Relaxed structures: Y4AlS3

In Y4AlS3, one S atom in 12 (site 2 of 2) was replaced by O or P. All runs used one cell of 32 atoms, in which the atoms and the lattice relaxed.

Y4AlS3 (Cmmm), relaxed in r2SCAN:
{"group": "Cmmm", "cell": {"a": 8.171, "b": 11.397, "c": 3.901}, "sites": [["Al", "2c", 0, 0.5, 0.5], ["S", "2d", 0, 0, 0.5], ["S", "4e", 0.25, 0.25, 0], ["Y", "4g", 0.242, 0, 0], ["Y", "4j", 0, 0.2498, 0.5]]}

Y4AlS3 (Cmmm), relaxed in PBEsol:
{"group": "Cmmm", "cell": {"a": 8.066, "b": 11.21, "c": 3.845}, "sites": [["Al", "2c", 0, 0.5, 0.5], ["S", "2d", 0, 0, 0.5], ["S", "4e", 0.25, 0.25, 0], ["Y", "4g", 0.2379, 0, 0], ["Y", "4j", 0, 0.2465, 0.5]]}

Y4AlS3 (Cmmm), relaxed in HISS:
{"group": "Cmmm", "cell": {"a": 8.159, "b": 11.392, "c": 3.878}, "sites": [["Al", "2c", 0, 0.5, 0.5], ["S", "2d", 0, 0, 0.5], ["S", "4e", 0.25, 0.25, 0], ["Y", "4g", 0.2425, 0, 0], ["Y", "4j", 0, 0.2505, 0.5]]}

Y4AlS3 (Cmmm), relaxed in HSE06:
{"group": "Cmmm", "cell": {"a": 8.154, "b": 11.373, "c": 3.881}, "sites": [["Al", "2c", 0, 0.5, 0.5], ["S", "2d", 0, 0, 0.5], ["S", "4e", 0.25, 0.25, 0], ["Y", "4g", 0.2413, 0, 0], ["Y", "4j", 0, 0.2494, 0.5]]}

O substituting for S (site 2 of 2) in Y4AlS3 (Cmmm), 1 in 12, relaxed in r2SCAN (doubtful: the result may have an error that comes from the set-up or the analysis):
32
Lattice="-8.2527 -0.1198 0 4.0429 -5.6468 7.7455 4.2097 5.7667 7.7455" pbc="T T T"
Al -4.138 0.021 1.894
S -0.023 -0.074 1.98
S -6.191 -2.925 3.877
S -2.069 -2.868 3.885
Y -2.017 -0.038 3.902
Y 2.05 0.049 3.889
Y 0.057 -2.765 5.752
S 0.044 0.073 5.754
Y -4.074 2.76 5.803
Y 0.087 2.895 5.794
Y -4.079 -2.984 5.946
Al -4.069 -0.105 5.931
Y -2.29 -5.614 7.738
O -3.015 -3.539 7.738
S 2.022 -2.821 7.738
Y 1.949 0.034 7.738
Y -1.855 0.175 7.738
S -1.989 2.908 7.738
S 2.127 2.899 7.738
Y 4.174 -2.864 9.53
Al 4.183 0.015 9.545
Y 0.057 -2.765 9.724
S 0.044 0.073 9.722
Y 0.087 2.895 9.682
Y 4.179 2.88 9.673
S -2.069 -2.868 11.59
S 2.061 -2.805 11.599
Y -2.017 -0.038 11.573
Y 2.05 0.049 11.587
S -0.023 -0.074 13.496
Al 4.114 0.141 13.582
Y 6.257 0.091 15.483

O substituting for S (site 2 of 2) in Y4AlS3 (Cmmm), 1 in 12, relaxed in PBEsol (doubtful: the result may have an error that comes from the set-up or the analysis):
32
Lattice="-8.1212 -0.0927 0 3.996 -5.5672 7.6463 4.1253 5.6599 7.6463" pbc="T T T"
Al -4.068 0.008 1.892
S -0.017 -0.046 1.936
S -6.084 -2.864 3.827
S -2.033 -2.822 3.836
Y 1.963 0.038 3.832
Y -1.943 -0.036 3.854
Y 0.062 -2.724 5.656
S 0.026 0.039 5.706
Y -4.019 2.775 5.729
Y 0.074 2.794 5.715
Al -4.022 -0.074 5.819
Y -4 -2.929 5.862
Y -2.239 -5.502 7.639
O -2.843 -3.384 7.639
S 1.998 -2.781 7.639
Y 1.905 0.024 7.639
Y -1.849 0.185 7.639
S 2.079 2.839 7.639
S -1.964 2.874 7.639
Y 4.122 -2.836 9.415
Al 4.099 0.018 9.459
Y 4.103 2.868 9.549
Y 0.062 -2.724 9.622
S 0.026 0.039 9.572
Y 0.074 2.794 9.563
S -2.033 -2.822 11.442
Y -1.943 -0.036 11.424
Y 1.963 0.038 11.446
S 2.037 -2.771 11.451
S -0.017 -0.046 13.342
Al 4.053 0.101 13.386
Y 6.175 0.071 15.285

O substituting for S (site 2 of 2) in Y4AlS3 (Cmmm), 1 in 12, relaxed in HISS (doubtful: the result may have an error that comes from the set-up or the analysis):
32
Lattice="-8.2563 -0.1296 0 4.0379 -5.6385 7.7052 4.2183 5.7681 7.7052" pbc="T T T"
Al -4.142 0.037 1.865
S -0.027 -0.098 1.987
S -6.197 -2.925 3.861
S -2.066 -2.862 3.86
Y -6.179 -0.077 3.874
Y -2.037 -0.03 3.88
S 0.054 0.105 5.697
Y 0.049 -2.737 5.752
Y -4.066 2.734 5.768
Y 0.097 2.918 5.766
Y -4.089 -2.998 5.912
Al -4.061 -0.122 5.939
Y -2.312 -5.632 7.698
O -3.115 -3.621 7.698
S 2.023 -2.819 7.698
Y 1.93 0.035 7.698
Y -1.82 0.164 7.698
S -1.984 2.901 7.698
S 2.141 2.901 7.698
Y 2.235 5.729 7.698
Y 4.167 -2.868 9.483
Al 4.195 0.008 9.456
Y 0.049 -2.737 9.643
Y 0.097 2.918 9.63
Y 4.19 2.863 9.628
S 0.054 0.105 9.699
S -2.066 -2.862 11.535
S 2.059 -2.795 11.534
Y -2.037 -0.03 11.515
Y 2.077 0.053 11.521
S -0.027 -0.098 13.408
Al 4.114 0.166 13.53

O substituting for S (site 2 of 2) in Y4AlS3 (Cmmm), 1 in 12, relaxed in HSE06 (doubtful: the result may have an error that comes from the set-up or the analysis):
32
Lattice="-8.2406 -0.125 0 4.0333 -5.6328 7.7153 4.2073 5.7578 7.7153" pbc="T T T"
Al -4.133 0.025 1.881
S -0.025 -0.083 1.979
S -6.182 -2.92 3.861
S -2.064 -2.86 3.867
Y -2.017 -0.035 3.889
Y 2.051 0.051 3.877
Y 0.059 -2.747 5.734
S 0.046 0.081 5.72
Y -4.064 2.75 5.779
Y 0.094 2.889 5.775
Y -4.078 -2.988 5.922
Al -4.06 -0.111 5.93
Y -2.3 -5.612 7.708
O -3.058 -3.57 7.708
S 2.016 -2.813 7.708
Y 1.928 0.037 7.708
Y -1.832 0.184 7.708
S -1.984 2.907 7.708
S 2.132 2.896 7.708
Y 2.224 5.722 7.708
Y 4.163 -2.863 9.494
Al 4.181 0.014 9.486
Y 0.094 2.889 9.64
Y 4.177 2.875 9.636
Y 0.059 -2.747 9.682
S 0.046 0.081 9.695
S -2.064 -2.86 11.549
Y -2.017 -0.035 11.526
Y 2.051 0.051 11.538
S 2.058 -2.795 11.554
S -0.025 -0.083 13.436
Al 4.107 0.15 13.535

P substituting for S (site 2 of 2) in Y4AlS3 (Cmmm), 1 in 12, relaxed in r2SCAN:
{"group": "C2/m", "cell": {"a": 14.049, "b": 15.621, "c": 8.192, "beta": 125.64}, "sites": [["Al", "8j", 0.2499, 0.3752, 0.4997], ["P", "2d", 0, 0.5, 0.5], ["S", "2a", 0, 0, 0], ["S", "2b", 0, 0.5, 0], ["S", "2c", 0, 0, 0.5], ["S", "4g", 0, 0.2499, 0], ["S", "4h", 0, 0.2488, 0.5], ["S", "8j", 0.2489, 0.1256, 0.9983], ["Y", "4i", 0.2479, 0.5, 0.7576], ["Y", "4i", 0.2499, 0, 0.7583], ["Y", "8j", 0.001, 0.1247, 0.2505], ["Y", "8j", 0.001, 0.3762, 0.7475], ["Y", "8j", 0.2495, 0.2502, 0.2425]]}

P substituting for S (site 2 of 2) in Y4AlS3 (Cmmm), 1 in 12, relaxed in PBEsol:
{"group": "C2/m", "cell": {"a": 13.83, "b": 15.399, "c": 8.083, "beta": 125.73}, "sites": [["Al", "8j", 0.2498, 0.3752, 0.4996], ["P", "2d", 0, 0.5, 0.5], ["S", "2a", 0, 0, 0], ["S", "2b", 0, 0.5, 0], ["S", "2c", 0, 0, 0.5], ["S", "4g", 0, 0.2497, 0], ["S", "4h", 0, 0.2489, 0.5], ["S", "8j", 0.2493, 0.1255, 0.9988], ["Y", "4i", 0.249, 0.5, 0.7624], ["Y", "4i", 0.2497, 0, 0.7622], ["Y", "8j", 0.0025, 0.1246, 0.7528], ["Y", "8j", 0.0042, 0.3756, 0.7517], ["Y", "8j", 0.2496, 0.2502, 0.2384]]}

P substituting for S (site 2 of 2) in Y4AlS3 (Cmmm), 1 in 12, relaxed in HISS:
{"group": "C2/m", "cell": {"a": 14.037, "b": 15.537, "c": 8.178, "beta": 125.62}, "sites": [["Al", "8j", 0.2499, 0.1247, 0.5001], ["P", "2a", 0, 0, 0], ["S", "2b", 0, 0.5, 0], ["S", "2c", 0, 0, 0.5], ["S", "2d", 0, 0.5, 0.5], ["S", "4g", 0, 0.2512, 0], ["S", "4h", 0, 0.25, 0.5], ["S", "8j", 0.2487, 0.3743, 0.9994], ["Y", "4i", 0.2475, 0, 0.2381], ["Y", "4i", 0.2499, 0.5, 0.2419], ["Y", "8j", 0.0004, 0.1236, 0.754], ["Y", "8j", 0.0018, 0.3752, 0.2522], ["Y", "8j", 0.2496, 0.2497, 0.756]]}

P substituting for S (site 2 of 2) in Y4AlS3 (Cmmm), 1 in 12, relaxed in HSE06:
{"group": "C2/m", "cell": {"a": 14.017, "b": 15.548, "c": 8.171, "beta": 125.65}, "sites": [["Al", "8j", 0.2499, 0.1247, 0.5001], ["P", "2a", 0, 0, 0], ["S", "2b", 0, 0.5, 0], ["S", "2c", 0, 0, 0.5], ["S", "2d", 0, 0.5, 0.5], ["S", "4g", 0, 0.2512, 0], ["S", "4h", 0, 0.2501, 0.5], ["S", "8j", 0.2489, 0.3744, 0.9995], ["Y", "4i", 0.2478, 0, 0.2375], ["Y", "4i", 0.2498, 0.5, 0.2408], ["Y", "8j", 0.0007, 0.3753, 0.2511], ["Y", "8j", 0.0013, 0.1238, 0.7548], ["Y", "8j", 0.2496, 0.2498, 0.7571]]}
